Cubic LiTl2AlF6 from first principles

This crystal was built from NaTl2AlF6 (Fm-3m) by replacing Na by Li.

How was it computed?
HSE06: hybrid DFT (our DFT code), gave the structure
r2SCAN: meta-GGA DFT (our DFT code), relaxed for itself
DD-RSH-CAM+SOC: dielectric-dependent hybrid DFT (our DFT code), at the HSE06 geometry
SevenNet-l3i5: machine-learned potential, relaxed for itself

Computing times, on virtual CPUs of a shared AMD EPYC server
Method | k-points | One run
HSE06 (our DFT code) | 5×5×5 | 26 s on 2 CPUs
r2SCAN (our DFT code) | 5×5×5 | 13 s on 1 CPU
mBJ (VASP) | 5×5×5 | not given
DD-RSH-CAM+SOC (our DFT code) | 3×3×3 | 92 s on 2 CPUs
HSE06+BSE (VASP) | 5×5×5 | not given
SevenNet-l3i5 | n/a | under 1 s on 1 CPU
One run is the wall time to compute the 10-atom cell from scratch, at fixed geometry with those k-points, plus any analysis of its bands, orbitals and charges, which differs between methods. One run of DD-RSH-CAM+SOC (our DFT code) leaves out the run for its permittivity. The time of a method with +BSE in its name includes its semilocal bands and screening, but not the run whose gap it borrows.

A machine-learned potential finds that this structure, once disturbed, distorts and gains at least 23 meV per atom. DD-RSH-CAM is a range-separated dielectric-dependent hybrid on PBE, with full exact exchange at short range and a share 1/ε∞ at long range. Its range is here the published mean, and isn't fitted. By the cell's electronic permittivity in r2SCAN, 1/ε∞ is 34.5%.

What does the calculation predict?
Property | HSE06 | r2SCAN | DD-RSH-CAM+SOC | SevenNet-l3i5
Band gap (eV) | 5.60 | 4.87 | 6.94 | n/a
Formation energy (eV/atom) | −2.822 | −2.968 | n/a | −2.781
Volume per atom (Å³) | 13.96 | 13.49 | n/a | 14.20
Harmonic-mean electron mass (m_e) | n/a | 0.462 | n/a | n/a
Highest TO phonon at Γ (cm⁻¹) | 524 | 532 | n/a | 496

In HSE06 the gap is direct. mTASK in the program VASP has no result, as it failed a test of convergence. Excitons were added by the Bethe-Salpeter equation (HSE06+BSE, in VASP), on PBEsol bands moved rigidly to the gap of HSE06. The equation's k-mesh and limited bands can put its refractive index 5% off, or 10% near the absorption edge. HSE06's gap is often 1 to 3 eV too narrow in a wide-gap crystal, and about 1 eV in a thin film, which puts the excitons too low by as much, and an index up to 15% too high. In HSE06+BSE, the mean refractive index at 589 nm is 1.93.

What is known of its stability?
At 0 K, HSE06 finds a vibration that is very soft or unstable, though r2SCAN finds no imaginary vibration at the zone centre.

Where are the atoms?
data_LiTl2AlF6
_symmetry_space_group_name_H-M 'Fm-3m'
_symmetry_Int_Tables_number 225
_cell_length_a 8.235
_cell_length_b 8.235
_cell_length_c 8.235
_cell_angle_alpha 90
_cell_angle_beta 90
_cell_angle_gamma 90
loop_
_atom_site_label
_atom_site_fract_x
_atom_site_fract_y
_atom_site_fract_z
F1 0 0 0.2769
Li1 0 0 0
Al1 0 0 0.5
Tl1 0.25 0.25 0.25

Li has 6 F at 2.28 Å; Al has 6 F at 1.84 Å.